Relaxed structures: RbK4CuSb2

One point defect at a time was put into RbK4CuSb2: Rb vacancy; O interstitial. The perfect cell has 32 atoms. Its lattice was held, and the atoms relaxed.

RbK4CuSb2 (R-3m), relaxed in r2SCAN+rVV10:
{"group": "R-3m", "cell": {"a": 5.92, "c": 28.078}, "sites": [["Cu", "3b", 0, 0, 0.5], ["K", "6c", 0, 0, 0.137], ["K", "6c", 0, 0, 0.2829], ["Rb", "3a", 0, 0, 0], ["Sb", "6c", 0, 0, 0.4121]]}

A neutral Rb vacancy in RbK4CuSb2 (R-3m), 32-atom cell, spin-polarized, relaxed in r2SCAN:
{"group": "R-3m", "cell": {"a": 11.941, "c": 28.313}, "sites": [["Cu", "3b", 0, 0, 0.5], ["Cu", "9d", 0, 0.5, 0.5], ["K", "6c", 0, 0, 0.1278], ["K", "6c", 0, 0, 0.2833], ["K", "18h", 0.0009, 0.5005, 0.1367], ["K", "18h", 0.0201, 0.5101, 0.7131], ["Rb", "9e", 0, 0.5, 0], ["Sb", "6c", 0, 0, 0.4124], ["Sb", "18h", 0.0089, 0.5044, 0.4135]]}

A neutral Rb vacancy in RbK4CuSb2 (R-3m), 32-atom cell, spin-polarized, relaxed in PBEsol:
{"group": "R-3m", "cell": {"a": 11.833, "c": 28.047}, "sites": [["Cu", "3b", 0, 0, 0.5], ["Cu", "9d", 0, 0.5, 0.5], ["K", "6c", 0, 0, 0.1272], ["K", "6c", 0, 0, 0.2826], ["K", "18h", 0.0003, 0.5001, 0.1362], ["K", "18h", 0.021, 0.5105, 0.7134], ["Rb", "9e", 0, 0.5, 0], ["Sb", "6c", 0, 0, 0.4119], ["Sb", "18h", 0.009, 0.5045, 0.413]]}

A neutral Rb vacancy in RbK4CuSb2 (R-3m), 32-atom cell, spin-polarized, relaxed in r2SCAN+rVV10:
{"group": "R-3m", "cell": {"a": 11.839, "c": 28.078}, "sites": [["Cu", "3b", 0, 0, 0.5], ["Cu", "9d", 0, 0.5, 0.5], ["K", "6c", 0, 0, 0.1284], ["K", "6c", 0, 0, 0.2836], ["K", "18h", 0.001, 0.5005, 0.1373], ["K", "18h", 0.0196, 0.5098, 0.7132], ["Rb", "9e", 0, 0.5, 0], ["Sb", "6c", 0, 0, 0.4119], ["Sb", "18h", 0.0091, 0.5046, 0.4131]]}

A neutral O interstitial in RbK4CuSb2 (R-3m), 32-atom cell, relaxed in r2SCAN:
33
Lattice="5.9704 -3.447 9.4376 -5.9704 -3.447 9.4376 0 -6.894 -9.4376" pbc="T T T"
K 0 -7.039 -5.655
Cu 0 -3.49 -4.709
Sb -3.018 -8.644 -2.265
Sb 3.018 -8.644 -2.265
Sb 0 -3.457 -2.228
K 0 -6.943 -1.56
Rb 0 -0.22 -0.148
Rb -2.893 -5.226 -0.034
Rb 2.893 -5.226 -0.034
Rb 0 -10.175 0.145
K -3.051 -8.651 1.407
K 3.051 -8.651 1.407
K 0 -3.462 1.511
Sb 0 -6.904 2.179
K -3.045 -5.136 3.793
K 3.045 -5.136 3.793
K 0 -10.487 3.895
Cu 0 -6.892 4.617
Cu -2.954 -1.77 4.701
Cu 2.954 -1.77 4.701
K -3.096 -8.674 5.481
K 3.096 -8.674 5.481
K 0 -3.688 5.909
Sb 0 -7.183 7.081
O 0 -5.372 8.014
K -2.706 -5.214 8.017
K 2.706 -5.214 8.017
K 0 -10.481 8.135
K 0 -6.758 10.54
Sb 0 -10.295 11.689
Sb -2.978 -5.184 11.661
Sb 2.978 -5.184 11.661
K 0 -6.978 14.962

A neutral O interstitial in RbK4CuSb2 (R-3m), 32-atom cell, relaxed in PBEsol:
33
Lattice="5.9166 -3.4159 9.3489 -5.9166 -3.4159 9.3489 0 -6.8319 -9.3489" pbc="T T T"
K 0 -6.97 -5.621
Cu 0 -3.457 -4.66
Sb -2.993 -8.568 -2.228
Sb 2.993 -8.568 -2.228
Sb 0 -3.425 -2.19
K 0 -6.881 -1.575
Rb 0 -0.23 -0.147
Rb -2.864 -5.182 -0.036
Rb 2.864 -5.182 -0.036
Rb 0 -10.076 0.135
K -3.029 -8.572 1.412
K 3.029 -8.572 1.412
K 0 -3.436 1.521
Sb 0 -6.842 2.133
K -3.018 -5.094 3.747
K 3.018 -5.094 3.747
K 0 -10.387 3.847
Cu 0 -6.841 4.563
Cu -2.927 -1.753 4.66
Cu 2.927 -1.753 4.66
K -3.065 -8.595 5.45
K 3.065 -8.595 5.45
K 0 -3.65 5.843
Sb 0 -7.13 7.017
O 0 -5.309 7.94
K -2.686 -5.166 7.934
K 2.686 -5.166 7.934
K 0 -10.389 8.054
K 0 -6.696 10.455
Sb -2.954 -5.137 11.542
Sb 2.954 -5.137 11.542
Sb 0 -10.192 11.571
K 0 -6.912 14.833

A neutral O interstitial in RbK4CuSb2 (R-3m), 32-atom cell, relaxed in r2SCAN+rVV10:
33
Lattice="5.9195 -3.4176 9.3592 -5.9195 -3.4176 9.3592 0 -6.8353 -9.3592" pbc="T T T"
K 0 -6.976 -5.592
Cu 0 -3.462 -4.67
Sb -2.99 -8.574 -2.234
Sb 2.99 -8.574 -2.234
Sb 0 -3.422 -2.198
K 0 -6.879 -1.541
Rb 0 -0.201 -0.141
Rb -2.878 -5.177 -0.03
Rb 2.878 -5.177 -0.03
Rb 0 -10.081 0.149
K -3.021 -8.573 1.391
K 3.021 -8.573 1.391
K 0 -3.425 1.488
Sb 0 -6.836 2.146
K -3.013 -5.095 3.779
K 3.013 -5.095 3.779
K 0 -10.39 3.881
Cu 0 -6.842 4.575
Cu -2.923 -1.759 4.663
Cu 2.923 -1.759 4.663
K -3.069 -8.605 5.42
K 3.069 -8.605 5.42
K 0 -3.658 5.848
Sb 0 -7.141 7.026
K -2.69 -5.176 7.947
K 2.69 -5.176 7.947
O 0 -5.33 7.954
K 0 -10.398 8.067
K 0 -6.701 10.452
Sb 0 -10.203 11.581
Sb -2.949 -5.138 11.554
Sb 2.949 -5.138 11.554
K 0 -6.916 14.815
